Relaxed structures: Nb3S4

In Nb3S4, a fraction x of the Nb atoms was replaced by Ta. Every composition used one cell of 14 atoms with 6 of these sites, and the atoms and the lattice relaxed.

Nb3S4 (P63/m), relaxed in r2SCAN (VASP):
{"group": "P6_3/m", "cell": {"a": 9.618, "c": 3.395}, "sites": [["Nb", "6h", 0.1126, 0.6271, 0.75], ["S", "2c", "1/3", "2/3", 0.25], ["S", "6h", 0.0572, 0.3459, 0.75]]}

TaNb5S8 (Pm), relaxed in PBEsol (GPAW):
{"group": "Pm", "cell": {"a": 9.52, "b": 3.335, "c": 9.524, "beta": 119.95}, "sites": [["Nb", "1a", 0.4859, 0, 0.1151], ["Nb", "1a", 0.6295, 0, 0.5133], ["Nb", "1a", 0.8825, 0, 0.3698], ["Nb", "1b", 0.3702, 0.5, 0.4861], ["Nb", "1b", 0.514, 0.5, 0.8845], ["S", "1a", 0.3335, 0, 0.667], ["S", "1a", 0.3464, 0, 0.2877], ["S", "1a", 0.7125, 0, 0.0587], ["S", "1a", 0.9435, 0, 0.6555], ["S", "1b", 0.0589, 0.5, 0.3475], ["S", "1b", 0.2867, 0.5, 0.9403], ["S", "1b", 0.6534, 0.5, 0.7118], ["S", "1b", 0.6659, 0.5, 0.3328], ["Ta", "1b", 0.1172, 0.5, 0.6298]]}

Ta3Nb3S8 (Pm), relaxed in PBEsol (GPAW):
{"group": "Pm", "cell": {"a": 9.527, "b": 3.327, "c": 9.528, "beta": 119.99}, "sites": [["Nb", "1a", 0.116, 0, 0.6298], ["Nb", "1b", 0.4868, 0.5, 0.1163], ["Nb", "1b", 0.6295, 0.5, 0.514], ["S", "1a", 0.0583, 0, 0.3448], ["S", "1a", 0.2878, 0, 0.9402], ["S", "1a", 0.6525, 0, 0.7134], ["S", "1a", 0.6672, 0, 0.3334], ["S", "1b", 0.3338, 0.5, 0.6668], ["S", "1b", 0.3447, 0.5, 0.2874], ["S", "1b", 0.714, 0.5, 0.0586], ["S", "1b", 0.94, 0.5, 0.6526], ["Ta", "1a", 0.3708, 0, 0.4868], ["Ta", "1a", 0.514, 0, 0.8849], ["Ta", "1b", 0.8844, 0.5, 0.3711]]}

Ta5NbS8 (Pm), relaxed in PBEsol (GPAW):
{"group": "Pm", "cell": {"a": 9.542, "b": 3.312, "c": 9.544, "beta": 119.99}, "sites": [["Nb", "1a", 0.886, 0, 0.5147], ["S", "1a", 0.3326, 0, 0.6664], ["S", "1a", 0.346, 0, 0.0603], ["S", "1a", 0.7129, 0, 0.6537], ["S", "1a", 0.9401, 0, 0.2853], ["S", "1b", 0.0623, 0.5, 0.7141], ["S", "1b", 0.2861, 0.5, 0.3464], ["S", "1b", 0.6539, 0.5, 0.9399], ["S", "1b", 0.6669, 0.5, 0.3333], ["Ta", "1a", 0.4866, 0, 0.3709], ["Ta", "1a", 0.6287, 0, 0.1155], ["Ta", "1b", 0.1137, 0.5, 0.4853], ["Ta", "1b", 0.3711, 0.5, 0.8849], ["Ta", "1b", 0.5131, 0.5, 0.6293]]}

Ta3S4 (P63/m), relaxed in r2SCAN (VASP):
{"group": "P6_3/m", "cell": {"a": 9.658, "c": 3.334}, "sites": [["S", "2c", "1/3", "2/3", 0.25], ["S", "6h", 0.0618, 0.3473, 0.75], ["Ta", "6h", 0.1102, 0.6252, 0.75]]}

Ta3S4 (P63/m), relaxed in PBEsol (GPAW):
{"group": "P6_3/m", "cell": {"a": 9.549, "c": 3.306}, "sites": [["S", "2c", "1/3", "2/3", 0.25], ["S", "6h", 0.0609, 0.3464, 0.75], ["Ta", "6h", 0.1147, 0.6286, 0.75]]}
